Relaxed structures: Tl3In2I5

In Tl3In2I5, one In atom in 6 was replaced by Zn, Cd or Pb. All runs used one cell of 30 atoms, in which the atoms and the lattice relaxed.

Tl3In2I5 (C2/m), relaxed in r2SCAN:
{"group": "C2/m", "cell": {"a": 16.484, "b": 4.969, "c": 12.154, "beta": 119.42}, "sites": [["I", "2c", 0, 0, 0.5], ["I", "4i", 0.0995, 0.5, 0.8979], ["I", "4i", 0.199, 0, 0.3027], ["In", "4i", 0.099, 0.5, 0.4009], ["Tl", "2a", 0, 0, 0], ["Tl", "4i", 0.202, 0, 0.7997]]}

Tl3In2I5 (C2/m), relaxed in PBEsol:
{"group": "C2/m", "cell": {"a": 16.089, "b": 4.85, "c": 11.874, "beta": 119.44}, "sites": [["I", "2c", 0, 0, 0.5], ["I", "4i", 0.0993, 0.5, 0.8974], ["I", "4i", 0.1989, 0, 0.3033], ["In", "4i", 0.0989, 0.5, 0.4012], ["Tl", "2a", 0, 0, 0], ["Tl", "4i", 0.2025, 0, 0.7999]]}

Tl3In2I5 (C2/m), relaxed in r2SCAN+rVV10:
{"group": "C2/m", "cell": {"a": 16.255, "b": 4.902, "c": 11.987, "beta": 119.42}, "sites": [["I", "2c", 0, 0, 0.5], ["I", "4i", 0.0994, 0.5, 0.8976], ["I", "4i", 0.1989, 0, 0.3029], ["In", "4i", 0.099, 0.5, 0.4012], ["Tl", "2a", 0, 0, 0], ["Tl", "4i", 0.2022, 0, 0.7998]]}

Zn substituting for In in Tl3In2I5 (C2/m), 1 in 6, relaxed in r2SCAN:
30
Lattice="8.8139 -6.9549 -0.0867 8.8139 6.9549 -0.0867 -6.5356 0 10.4216" pbc="T T T"
Tl 0.106 0 0.305
I 6.396 0 1.022
I 6.355 -4.688 1.053
I 6.355 4.688 1.053
Tl 12.589 0 1.922
Tl 3.999 -2.32 2.005
Tl 3.999 2.32 2.005
I 10.279 -2.493 2.977
I 10.279 2.493 2.977
In 8.276 0 4.029
In 7.991 -5.039 4.078
I 2.251 0 4.127
In 7.991 5.039 4.078
I 13.95 0 4.981
I 5.794 -2.256 5.059
I 5.794 2.256 5.059
Zn 4.416 0 5.643
In 2.986 -4.449 6.225
In 2.986 4.449 6.225
I 0.332 -2.468 7.288
I 9.83 0 7.336
I 0.332 2.468 7.288
Tl 7.064 -2.134 8.32
Tl -1.85 0 8.294
I 4.046 0 8.285
Tl 7.064 2.134 8.32
I 4.647 -4.567 9.273
I 4.647 4.567 9.273
Tl 2.105 -2.34 10.217
Tl 2.105 2.34 10.217

Zn substituting for In in Tl3In2I5 (C2/m), 1 in 6, relaxed in PBEsol:
30
Lattice="8.5659 -6.8106 -0.0727 8.5659 6.8106 -0.0727 -6.3377 0 10.1655" pbc="T T T"
Tl 0.11 0 0.315
I 6.154 -4.599 1.036
I 6.234 0 1.038
I 6.154 4.599 1.036
Tl 12.215 0 1.901
Tl 3.872 -2.265 1.952
Tl 3.872 2.265 1.952
I 9.972 -2.451 2.934
I 9.972 2.451 2.934
In 7.765 -4.911 3.978
I 2.136 0 3.99
In 8.028 0 3.998
In 7.765 4.911 3.978
I 5.639 -2.268 4.929
I 13.61 0 4.9
I 5.639 2.268 4.929
Zn 4.293 0 5.508
In 2.936 -4.367 6.065
In 2.936 4.367 6.065
I 0.384 -2.399 7.09
I 0.384 2.399 7.09
I 9.528 0 7.199
Tl 6.872 -2.107 8.121
Tl -1.74 0 8.11
I 3.967 0 8.142
Tl 6.872 2.107 8.121
I 4.521 -4.491 9.047
I 4.521 4.491 9.047
Tl 2.067 -2.303 9.989
Tl 2.067 2.303 9.989

Zn substituting for In in Tl3In2I5 (C2/m), 1 in 6, relaxed in r2SCAN+rVV10:
30
Lattice="8.8894 -6.6264 -0.141 8.8894 6.6264 -0.141 -6.6574 0 10.2619" pbc="T T T"
Tl 0.24 0 0.417
I 6.418 -4.507 0.987
I 6.431 0 1.015
I 6.418 4.507 0.987
Tl 12.576 0 1.678
Tl 4.03 -2.249 1.937
Tl 4.03 2.249 1.937
I 10.265 -2.423 2.86
I 10.265 2.423 2.86
In 8.001 -4.885 3.949
In 8.001 4.885 3.949
I 2.26 0 4.025
In 8.355 0 4.028
I 13.906 0 4.744
I 5.862 -2.233 4.895
I 5.862 2.233 4.895
Zn 4.462 0 5.465
In 2.991 -4.111 6.074
In 2.991 4.111 6.074
I 0.242 -2.349 7.14
I 0.242 2.349 7.14
I 10.036 0 7.224
Tl 7.099 -1.917 8.115
Tl -1.974 0 8.135
I 3.984 0 8.071
Tl 7.099 1.917 8.115
I 4.671 -4.274 9.049
I 4.671 4.274 9.049
Tl 2.031 -2.219 10.008
Tl 2.031 2.219 10.008

Cd substituting for In in Tl3In2I5 (C2/m), 1 in 6, spin-polarized, relaxed in r2SCAN:
30
Lattice="8.2037 -7.4196 0.0087 8.2037 7.4196 0.0087 -5.9638 0 10.5379" pbc="T T T"
Tl 0.009 0 0.079
I 5.96 -4.913 1.087
I 5.963 0 1.083
I 5.96 4.913 1.087
Tl 11.885 0 2.041
Tl 3.669 -2.443 2.142
Tl 3.669 2.443 2.142
I 9.667 -2.465 3.196
I 9.667 2.465 3.196
I 1.425 0 3.345
In 7.402 -4.907 4.262
In 7.425 0 4.259
In 7.402 4.907 4.262
I 13.424 0 5.232
I 5.123 -2.366 5.329
I 5.123 2.366 5.329
In 3.004 -4.94 6.317
Cd 3.038 0 6.325
In 3.004 4.94 6.317
I 0.868 -2.384 7.305
I 0.868 2.384 7.305
I 8.993 0 7.409
Tl 6.793 -2.525 8.417
Tl -1.445 0 8.405
Tl 6.793 2.525 8.417
I 4.496 0 9.324
I 4.479 -4.959 9.476
I 4.479 4.959 9.476
Tl 2.264 -2.447 10.519
Tl 2.264 2.447 10.519

Cd substituting for In in Tl3In2I5 (C2/m), 1 in 6, spin-polarized, relaxed in PBEsol:
30
Lattice="8.0066 -7.2409 0.0124 8.0066 7.2409 0.0124 -5.8156 0 10.2788" pbc="T T T"
Tl 0.01 0 0.103
I 5.818 -4.787 1.07
I 5.819 0 1.066
I 5.818 4.787 1.07
Tl 11.591 0 1.974
Tl 3.568 -2.38 2.089
Tl 3.568 2.38 2.089
I 9.43 -2.402 3.129
I 9.43 2.402 3.129
I 1.391 0 3.281
In 7.204 -4.766 4.167
In 7.252 0 4.164
In 7.204 4.766 4.167
I 13.099 0 5.108
I 5.009 -2.32 5.201
I 5.009 2.32 5.201
In 2.938 -4.833 6.164
Cd 2.969 0 6.158
In 2.938 4.833 6.164
I 0.861 -2.318 7.118
I 0.861 2.318 7.118
I 8.785 0 7.238
Tl 6.653 -2.481 8.216
Tl -1.404 0 8.199
Tl 6.653 2.481 8.216
I 4.402 0 9.081
I 4.371 -4.842 9.244
I 4.371 4.842 9.244
Tl 2.219 -2.38 10.262
Tl 2.219 2.38 10.262

Cd substituting for In in Tl3In2I5 (C2/m), 1 in 6, spin-polarized, relaxed in r2SCAN+rVV10:
30
Lattice="8.0893 -7.3175 0.0089 8.0893 7.3175 0.0089 -5.8802 0 10.3938" pbc="T T T"
Tl 0.006 0 0.1
I 5.876 -4.831 1.076
I 5.882 0 1.071
I 5.876 4.831 1.076
Tl 11.715 0 1.987
Tl 3.605 -2.399 2.111
Tl 3.605 2.399 2.111
I 9.533 -2.428 3.153
I 9.533 2.428 3.153
I 1.394 0 3.321
In 7.279 -4.816 4.211
In 7.327 0 4.21
In 7.279 4.816 4.211
I 13.235 0 5.149
I 5.049 -2.33 5.257
I 5.049 2.33 5.257
In 2.966 -4.88 6.228
Cd 2.988 0 6.233
In 2.966 4.88 6.228
I 0.867 -2.346 7.202
I 0.867 2.346 7.202
I 8.874 0 7.319
Tl 6.713 -2.508 8.3
Tl -1.423 0 8.288
Tl 6.713 2.508 8.3
I 4.45 0 9.179
I 4.413 -4.896 9.344
I 4.413 4.896 9.344
Tl 2.242 -2.405 10.375
Tl 2.242 2.405 10.375

Pb substituting for In in Tl3In2I5 (C2/m), 1 in 6, relaxed in r2SCAN:
30
Lattice="8.221 -7.4168 -0.0115 8.221 7.4168 -0.0115 -6.003 0 10.5885" pbc="T T T"
Tl 8.246 -2.453 0.01
Tl 8.246 2.453 0.01
Tl 0.002 0 0.052
I 5.974 -4.904 1.079
I 5.977 0 1.074
I 5.974 4.904 1.079
Tl 11.918 0 2.038
Tl 3.675 -2.449 2.094
Tl 3.675 2.449 2.094
I 9.694 -2.465 3.189
I 9.694 2.465 3.189
I 1.408 0 3.417
In 7.382 -4.883 4.233
In 7.492 0 4.224
In 7.382 4.883 4.233
I 13.433 0 5.203
I 5.087 -2.323 5.345
I 5.087 2.323 5.345
In 2.998 -4.993 6.332
Pb 2.993 0 6.336
In 2.998 4.993 6.332
I 0.88 -2.345 7.326
I 0.88 2.345 7.326
I 9.003 0 7.43
Tl 6.804 -2.541 8.444
Tl 6.804 2.541 8.444
Tl -1.518 0 8.46
I 4.492 0 9.277
I 4.453 -4.952 9.492
I 4.453 4.952 9.492

Pb substituting for In in Tl3In2I5 (C2/m), 1 in 6, relaxed in PBEsol:
30
Lattice="8.0347 -7.2243 -0.0194 8.0347 7.2243 -0.0194 -5.8775 0 10.3499" pbc="T T T"
Tl 8.06 -2.39 0.005
Tl 0.001 0 0.045
Tl 8.06 2.39 0.005
I 5.837 -4.783 1.049
I 5.844 0 1.05
I 5.837 4.783 1.049
Tl 3.584 -2.384 2.038
Tl 11.647 0 1.98
Tl 3.584 2.384 2.038
I 9.471 -2.404 3.111
I 9.471 2.404 3.111
I 1.362 0 3.307
In 7.207 -4.746 4.131
In 7.31 0 4.126
In 7.207 4.746 4.131
I 13.135 0 5.074
I 4.983 -2.289 5.209
I 4.983 2.289 5.209
In 2.927 -4.864 6.181
Pb 2.915 0 6.183
In 2.927 4.864 6.181
I 0.84 -2.31 7.157
I 8.785 0 7.237
I 0.84 2.31 7.157
Tl 6.643 -2.471 8.25
Tl 6.643 2.471 8.25
Tl -1.484 0 8.269
I 4.385 0 9.084
I 4.345 -4.821 9.261
I 4.345 4.821 9.261

Pb substituting for In in Tl3In2I5 (C2/m), 1 in 6, relaxed in r2SCAN+rVV10:
30
Lattice="8.1043 -7.3214 -0.0119 8.1043 7.3214 -0.0119 -5.9184 0 10.4523" pbc="T T T"
Tl 8.136 -2.41 0.011
Tl 8.136 2.41 0.011
Tl -0.001 0 0.062
I 5.891 -4.829 1.066
I 5.885 0 1.064
I 5.891 4.829 1.066
Tl 11.75 0 1.993
Tl 3.61 -2.41 2.065
Tl 3.61 2.41 2.065
I 9.559 -2.432 3.15
I 9.559 2.432 3.15
I 1.371 0 3.364
In 7.266 -4.802 4.185
In 7.385 0 4.176
In 7.266 4.802 4.185
I 13.247 0 5.127
I 5.026 -2.308 5.268
I 5.026 2.308 5.268
In 2.958 -4.932 6.25
In 2.958 4.932 6.25
Pb 2.95 0 6.251
I 0.862 -2.326 7.239
I 0.862 2.326 7.239
I 8.873 0 7.336
Tl 6.716 -2.52 8.334
Tl -1.498 0 8.347
Tl 6.716 2.52 8.334
I 4.451 0 9.164
I 4.385 -4.887 9.365
I 4.385 4.887 9.365
